Relaxed structures: SnGe2Si5

In SnGe2Si5, every Sn atom was replaced by C or Pb. Each began in the structure of SnGe2Si5, and the atoms and the lattice relaxed within its symmetry.

SnGe2Si5 (I-42m), relaxed in AM05 (VASP):
{"group": "I-42m", "cell": {"a": 5.646, "c": 11.253}, "sites": [["Ge", "4d", 0, 0.5, 0.25], ["Si", "2a", 0, 0, 0], ["Si", "8i", 0.233, 0.233, 0.8719], ["Sn", "2b", 0, 0, 0.5]]}

SnGe2Si5 (I-42m), relaxed in r2SCAN50 (our DFT code):
{"group": "I-42m", "cell": {"a": 5.589, "c": 11.154}, "sites": [["Ge", "4d", 0, 0.5, 0.25], ["Si", "2a", 0, 0, 0], ["Si", "8i", 0.2345, 0.2345, 0.8717], ["Sn", "2b", 0, 0, 0.5]]}

SnGe2Si5 (I-42m), relaxed in vdW-DF-C09 (SIESTA):
{"group": "I-42m", "cell": {"a": 5.684, "c": 11.338}, "sites": [["Ge", "4d", 0, 0.5, 0.25], ["Si", "2a", 0, 0, 0], ["Si", "8i", 0.2338, 0.2338, 0.872], ["Sn", "2b", 0, 0, 0.5]]}

CGe2Si5 (I-42m), relaxed in HSE06 (our DFT code):
{"group": "I-42m", "cell": {"a": 5.216, "c": 10.356}, "sites": [["C", "2b", 0, 0, 0.5], ["Ge", "4d", 0, 0.5, 0.25], ["Si", "2a", 0, 0, 0], ["Si", "8i", 0.2133, 0.2133, 0.3891]]}

CGe2Si5 (I-42m), relaxed in PBEsol (our DFT code):
{"group": "I-42m", "cell": {"a": 5.213, "c": 10.336}, "sites": [["C", "2b", 0, 0, 0.5], ["Ge", "4d", 0, 0.5, 0.25], ["Si", "2a", 0, 0, 0], ["Si", "8i", 0.213, 0.213, 0.3891]]}

CGe2Si5 (I-42m), relaxed in AM05 (VASP):
{"group": "I-42m", "cell": {"a": 5.221, "c": 10.368}, "sites": [["C", "2b", 0, 0, 0.5], ["Ge", "4d", 0, 0.5, 0.25], ["Si", "2a", 0, 0, 0], ["Si", "8i", 0.2131, 0.2131, 0.3896]]}

CGe2Si5 (I-42m), relaxed in r2SCAN50 (our DFT code):
{"group": "I-42m", "cell": {"a": 5.18, "c": 10.281}, "sites": [["C", "2b", 0, 0, 0.5], ["Ge", "4d", 0, 0.5, 0.25], ["Si", "2a", 0, 0, 0], ["Si", "8i", 0.2134, 0.2134, 0.3889]]}

CGe2Si5 (I-42m), relaxed in vdW-DF-C09 (SIESTA):
{"group": "I-42m", "cell": {"a": 5.263, "c": 10.441}, "sites": [["C", "2b", 0, 0, 0.5], ["Ge", "4d", 0, 0.5, 0.25], ["Si", "2a", 0, 0, 0], ["Si", "8i", 0.2135, 0.2135, 0.3892]]}

PbGe2Si5 (I-42m), relaxed in PBEsol (our DFT code):
{"group": "I-42m", "cell": {"a": 5.664, "c": 11.286}, "sites": [["Ge", "4d", 0, 0.5, 0.25], ["Pb", "2b", 0, 0, 0.5], ["Si", "2a", 0, 0, 0], ["Si", "8i", 0.229, 0.229, 0.8701]]}

PbGe2Si5 (I-42m), relaxed in r2SCAN (our DFT code):
{"group": "I-42m", "cell": {"a": 5.675, "c": 11.307}, "sites": [["Ge", "4d", 0, 0.5, 0.25], ["Pb", "2b", 0, 0, 0.5], ["Si", "2a", 0, 0, 0], ["Si", "8i", 0.2292, 0.2292, 0.8702]]}

PbGe2Si5 (I-42m), relaxed in AM05 (VASP):
{"group": "I-42m", "cell": {"a": 5.687, "c": 11.326}, "sites": [["Ge", "4d", 0, 0.5, 0.25], ["Pb", "2b", 0, 0, 0.5], ["Si", "2a", 0, 0, 0], ["Si", "8i", 0.2279, 0.2279, 0.8701]]}

PbGe2Si5 (I-42m), relaxed in r2SCAN50 (our DFT code):
{"group": "I-42m", "cell": {"a": 5.616, "c": 11.2}, "sites": [["Ge", "4d", 0, 0.5, 0.25], ["Pb", "2b", 0, 0, 0.5], ["Si", "2a", 0, 0, 0], ["Si", "8i", 0.2311, 0.2311, 0.8705]]}

PbGe2Si5 (I-42m), relaxed in vdW-DF-C09 (SIESTA):
{"group": "I-42m", "cell": {"a": 5.723, "c": 11.404}, "sites": [["Ge", "4d", 0, 0.5, 0.25], ["Pb", "2b", 0, 0, 0.5], ["Si", "2a", 0, 0, 0], ["Si", "8i", 0.2293, 0.2293, 0.8704]]}
